Computed properties of La2Zn3Ge (Pmm2)

The starting structure is a calculated one from the Alexandria database (agm003411580).

r2SCAN: meta-GGA DFT (our DFT code), gave the structure
HSE06: hybrid DFT (our DFT code), relaxed for itself

Computing times, on virtual CPUs of a shared AMD EPYC server
Method | k-points | One run
r2SCAN (our DFT code) | 9×9×5 | 97 s on 1 CPU
r2SCAN+SOC (our DFT code) | 9×9×5 | 1.7 min on 2 CPUs
HSE06 (our DFT code) | 7×7×4 | 79 s on 4 CPUs
One run is the wall time to compute the 6-atom cell from scratch, at fixed geometry with those k-points, plus any analysis of its bands, orbitals and charges, which differs between methods.

The plasma energy is the unscreened one, from the bands' slopes on the Fermi surface, which was sampled on a fine grid of its own, and not on the k-mesh. It is not the plasmon's energy, which is shifted by transitions between bands. Among metals that have been measured, Drude fits to optical data mostly come within 10% of such values for simple and noble metals. They are up to about 40% lower for transition metals and their compounds, and lower still for strongly correlated ones. The mean over directions is a root mean square. The product ρλ of resistivity and mean free path follows from the Fermi surface alone, which was sampled on a fine grid of its own, and not on the k-mesh. It assumes one mean free path λ for all electrons, and gives neither ρ nor λ by itself. The smaller it is, the less resistivity a thin film's or wire's surfaces add. As a guide to real films it is rough: among metals that have been measured, fits to resistivity against thickness match it for some, and are larger for most, at times tenfold. The mean over directions is a harmonic one. HSE06 tends to make a metal's bands too wide and its moments too large, so a GGA is often nearer to measurement.

{"space_group": "Pmm2 (No. 25)", "abc_angstrom": [4.237, 4.334, 7.664], "angles": [90, 90, 90], "sites": [["Zn", "1c", 0.5, 0, 0.3231], ["Zn", "1c", 0.5, 0, 0.6554], ["Zn", "1d", 0.5, 0.5, 0.8139], ["Ge", "1d", 0.5, 0.5, 0.1465], ["La", "1a", 0, 0, 0.9997], ["La", "1b", 0, 0.5, 0.4735]]}

Property | r2SCAN | HSE06
Formation energy (eV/atom) | −0.569 | −0.563
Volume per atom (Å³) | 23.46 | 23.77
Drude plasma energy (mean over directions), in eV | 3.07 | n/a
Resistivity times mean free path, ρλ (mean over directions), in 10⁻¹⁶ Ω m² | 18.2 | n/a

It has no band gap in r2SCAN. It has none in HSE06 either. OFR2 in the program VASP has no result, as it failed a test of convergence.

At 0 K, the machine-learned potential PET-MAD-S 1.6 finds no imaginary vibration in a supercell of 24 atoms.